Crystal record: Y6ZnSe5 (C2/m)

The starting structure is a calculated one from the Alexandria database (agm006121016).

Our DFT code relaxed the cell in r2SCAN, with our DFT code's soft PAW datasets, plane waves to 500 eV, Gaussian smearing of 0.1 eV. That geometry also served for the hybrid HSE06 (our DFT code). A copy was also relaxed with PBEsol (our DFT code) and the machine-learned potential PET-MAD-S 1.6.

Computing times, on virtual CPUs of a shared AMD EPYC server
Method | k-points | One run
r2SCAN (our DFT code) | 6×6×5 | 2.1 min on 1 CPU
r2SCAN (VASP) | 6×6×5 | not given
PBEsol (our DFT code) | 6×6×5 | 75 s on 1 CPU
r2SCAN+SOC (our DFT code) | 6×6×5 | 2.5 min on 4 CPUs
HSE06 (our DFT code) | 6×6×5 | 93 s on 16 CPUs
PET-MAD-S 1.6 | n/a | under 1 s on 1 CPU
One run is the wall time to compute the 12-atom cell from scratch, at fixed geometry with those k-points, plus any analysis of its bands, orbitals and charges, which differs between methods.

HSE06 tends to make a metal's bands too wide and its moments too large, so a GGA is often nearer to measurement. The density of states is a broadened average over interpolated bands, and can be 20% or more from the value at the Fermi level itself.

The crystal is monoclinic (C2/m). Its primitive cell in extended XYZ format, in Å:
12
Lattice="3.5531 -6.1406 0.0013 3.5531 6.1406 0.0013 -2.3607 0 6.6831" pbc="T T T"
Zn 0 0 0
Se 2.373 0 3.343
Se 3.553 -2.035 0.001
Se 3.553 2.035 0.001
Se 2.373 -4.033 3.343
Se 2.373 4.033 3.343
Y -0.079 0 5.059
Y 4.824 0 1.627
Y 1.143 1.977 1.615
Y 3.602 -1.977 5.071
Y 3.602 1.977 5.071
Y 1.143 -1.977 1.615

Property | r2SCAN | HSE06 | PBEsol | PET-MAD-S 1.6
Formation energy (eV/atom) | −1.807 | n/a | −1.630 | −1.796
Volume per atom (Å³) | 24.31 | n/a | 23.27 | 24.51
Bulk modulus (GPa) | n/a | n/a | 78 | 70
Density of states within 0.4 eV of E_F (states/eV per atom) | 0.34 | 0.29 | 0.40 | n/a
Shear modulus (GPa) | n/a | n/a | 44 | 38
Debye temperature from elasticity (K) | n/a | n/a | 317 | 297
Highest phonon at Γ (cm⁻¹) | n/a | n/a | 207 | 201

It has no band gap in r2SCAN, and the states at the Fermi level are mainly Y d. It has none in HSE06 either.

At 0 K, PBEsol finds no imaginary vibration at the zone centre.